Magnetic moments of RbTiV2O7 (P2/c)

The starting structure is that of CsCrV2O7 (P2/c), with Cs replaced by Rb, and Cr replaced by Ti.

VASP relaxed the atoms and the lattice in PBE+U, with PBE PAW potentials (O, Ti_pv, V_pv, Rb_sv), a 520 eV cutoff, Gaussian smearing of 0.05 eV, U = 3.25 eV on V d and 3×5×3 k-points along the computed cell's own vectors. r2SCAN was run once at that geometry, with no U, from the same starting spins. The spins are collinear and spin–orbit coupling is left out, so no moment has an orbital part. An atom's moment is the part within a sphere round it, so the atoms' moments needn't add up to the cell's. In a test, such moments on V to Ni lay typically 0.2 to 0.4 μB from measured ordered moments. In a test, a search of spin orders like the one below ended with antiparallel spins for three in four known antiferromagnets, and with parallel ones for seven in eight ferromagnets.

Computing times, on virtual CPUs of a shared Intel Xeon server
Method | k-points | Work | Runs | Total CPU time
PBE+U (VASP) | 3×5×3 | 1 cell of 22 atoms, relaxed | 5 | 2.2 h
r2SCAN (VASP) | 3×5×3 | 1 cell of 22 atoms, fixed geometry | 1 | 47 min
A total includes any relaxation, mostly from another method's geometry, and further runs for band edges, spin states, other properties or references, whose cells and meshes can differ.

A machine-learned potential finds that the relaxed structure, once disturbed, distorts and gains about 23 meV per atom or more. In a metal, r2SCAN tends to overstate moments. The PBE+U formation energy is against the pure elements, each relaxed by the same method but with no U on V. It includes the fitted corrections of Wang et al. (2021) that the Materials Project uses: −0.687 eV for each O and −1.700 eV for each V. In a test on known compounds, such values lay typically 0.05 eV per atom from measured enthalpies, and over 0.18 in one case of ten. It doesn't show whether the crystal is stable against other compounds.

The crystal is monoclinic, P2/c (No. 13), with a = 8.611 Å, b = 4.957 Å, c = 7.115 Å, β = 101.0°. These and the sites are of the conventional cell, and the computed one has 22 atoms.

Element | Site | Position | Spin moment in PBE+U (μB) | Spin moment in r2SCAN (μB)
O | 4g | 0.3428, 0.1274, 0.8811 | −0.06 | −0.06
O | 4g | 0.1079, 0.1641, 0.1136 | −0.02 | −0.01
O | 4g | 0.1955, 0.3303, 0.4794 | −0.08 | −0.05
O | 2e | 0, 0.7079, 1/4 | −0.02 | −0.01
Ti | 2c | 0, 1/2, 0 | 0.12 | 0.15
V | 4g | 0.1651, 0.0035, 0.8765 | 0.60 | 0.53
Rb | 2f | 1/2, 0.3879, 1/4 | 0.00 | 0.00

Property | Method and value
Net spin moment of the 22-atom cell | PBE+U gives 2.00 μB, r2SCAN gives 2.00 μB
Formation energy | PBE+U gives −2.640 eV/atom
Volume | PBE+U gives 13.55 Å³ per atom

In PBE+U the state given has parallel spins, and no gap or one of under 0.1 eV. Its spins started with sizes of 0.6 μB on Ti and 3 μB on V. The crystal was first relaxed from a start with parallel spins, and two other patterns of signs were then tried at that geometry. The first state is the one given. The nearest other had antiparallel spins that cancel, and lay 17 meV per atom of V above it. An order that wasn't tried may lie lower. The relaxation kept the symmetry of the atoms and their starting spins. Any distortions of under 0.02 Å were then averaged out.